Relaxed structures: La9AlSn2

One point defect at a time was put into La9AlSn2: Al-on-Sn antisite; Al-on-La antisite (site 1 of 4); La vacancy (site 2 of 4). The perfect cell has 24 atoms. Its lattice was held, and the atoms relaxed.

La9AlSn2 (P4/mmm), relaxed in r2SCAN:
{"group": "P4/mmm", "cell": {"a": 5.021, "c": 15.128}, "sites": [["Al", "1c", 0.5, 0.5, 0], ["La", "1a", 0, 0, 0], ["La", "2e", 0, 0.5, 0.5], ["La", "2g", 0, 0, 0.3317], ["La", "4i", 0, 0.5, 0.1641], ["Sn", "2h", 0.5, 0.5, 0.3323]]}

La9AlSn2 (P4/mmm), relaxed in PBEsol:
{"group": "P4/mmm", "cell": {"a": 4.921, "c": 14.847}, "sites": [["Al", "1c", 0.5, 0.5, 0], ["La", "1a", 0, 0, 0], ["La", "2e", 0, 0.5, 0.5], ["La", "2g", 0, 0, 0.3302], ["La", "4i", 0, 0.5, 0.1642], ["Sn", "2h", 0.5, 0.5, 0.3325]]}

A neutral Al-on-Sn antisite in La9AlSn2 (P4/mmm), 24-atom cell, relaxed in r2SCAN:
{"group": "I4mm", "cell": {"a": 7.1, "c": 30.256}, "sites": [["Al", "2a", 0, 0, 0.0005], ["Al", "2a", 0, 0, 0.1658], ["Al", "2a", 0, 0, 0.5002], ["La", "4b", 0, 0.5, 0.001], ["La", "4b", 0, 0.5, 0.1654], ["La", "4b", 0, 0.5, 0.3336], ["La", "8c", 0.2477, 0.2477, 0.2494], ["La", "8c", 0.2481, 0.2481, 0.0827], ["La", "8c", 0.25, 0.25, 0.4179], ["Sn", "2a", 0, 0, 0.3334], ["Sn", "2a", 0, 0, 0.6664], ["Sn", "2a", 0, 0, 0.8338]]}

A neutral Al-on-Sn antisite in La9AlSn2 (P4/mmm), 24-atom cell, relaxed in PBEsol:
{"group": "I4mm", "cell": {"a": 6.959, "c": 29.694}, "sites": [["Al", "2a", 0, 0, 0.0001], ["Al", "2a", 0, 0, 0.166], ["Al", "2a", 0, 0, 0.5003], ["La", "4b", 0, 0.5, 0.0013], ["La", "4b", 0, 0.5, 0.1644], ["La", "4b", 0, 0.5, 0.3343], ["La", "8c", 0.2489, 0.2489, 0.2494], ["La", "8c", 0.2492, 0.2492, 0.0827], ["La", "8c", 0.2498, 0.2498, 0.4179], ["Sn", "2a", 0, 0, 0.3333], ["Sn", "2a", 0, 0, 0.6666], ["Sn", "2a", 0, 0, 0.8336]]}

A neutral Al-on-La antisite (site 1 of 4) in La9AlSn2 (P4/mmm), 24-atom cell, relaxed in r2SCAN:
{"group": "I4/mmm", "cell": {"a": 7.1, "c": 30.256}, "sites": [["Al", "2a", 0, 0, 0], ["Al", "4c", 0, 0.5, 0], ["La", "2b", 0, 0, 0.5], ["La", "4e", 0, 0, 0.1668], ["La", "4e", 0, 0, 0.3372], ["La", "8f", 0.25, 0.25, 0.25], ["La", "16m", 0.2325, 0.2325, 0.076], ["Sn", "8g", 0, 0.5, 0.1634]]}

A neutral Al-on-La antisite (site 1 of 4) in La9AlSn2 (P4/mmm), 24-atom cell, relaxed in PBEsol:
{"group": "I4/mmm", "cell": {"a": 6.959, "c": 29.694}, "sites": [["Al", "2a", 0, 0, 0], ["Al", "4c", 0, 0.5, 0], ["La", "2b", 0, 0, 0.5], ["La", "4e", 0, 0, 0.1661], ["La", "4e", 0, 0, 0.3367], ["La", "8f", 0.25, 0.25, 0.25], ["La", "16m", 0.2349, 0.2349, 0.0771], ["Sn", "8g", 0, 0.5, 0.1634]]}

A neutral La vacancy (site 2 of 4) in La9AlSn2 (P4/mmm), 24-atom cell, relaxed in r2SCAN:
{"group": "Fmmm", "cell": {"a": 10.041, "b": 10.041, "c": 30.256}, "sites": [["Al", "8c", 0, 0.25, 0.25], ["La", "4b", 0, 0, 0.5], ["La", "8d", 0.25, 0, 0.25], ["La", "8e", 0.25, 0.25, 0], ["La", "8i", 0, 0, 0.1696], ["La", "8i", 0, 0, 0.3302], ["La", "16j", 0.25, 0.25, 0.1654], ["La", "16n", 0.2377, 0, 0.0794], ["Sn", "16m", 0, 0.2408, 0.4156]]}

A neutral La vacancy (site 2 of 4) in La9AlSn2 (P4/mmm), 24-atom cell, relaxed in PBEsol:
{"group": "Fmmm", "cell": {"a": 9.842, "b": 9.842, "c": 29.694}, "sites": [["Al", "8c", 0, 0.25, 0.25], ["La", "4b", 0, 0, 0.5], ["La", "8d", 0.25, 0, 0.25], ["La", "8e", 0.25, 0.25, 0], ["La", "8i", 0, 0, 0.1684], ["La", "8i", 0, 0, 0.3307], ["La", "16j", 0.25, 0.25, 0.1663], ["La", "16n", 0.2373, 0, 0.0799], ["Sn", "16m", 0, 0.2411, 0.4159]]}
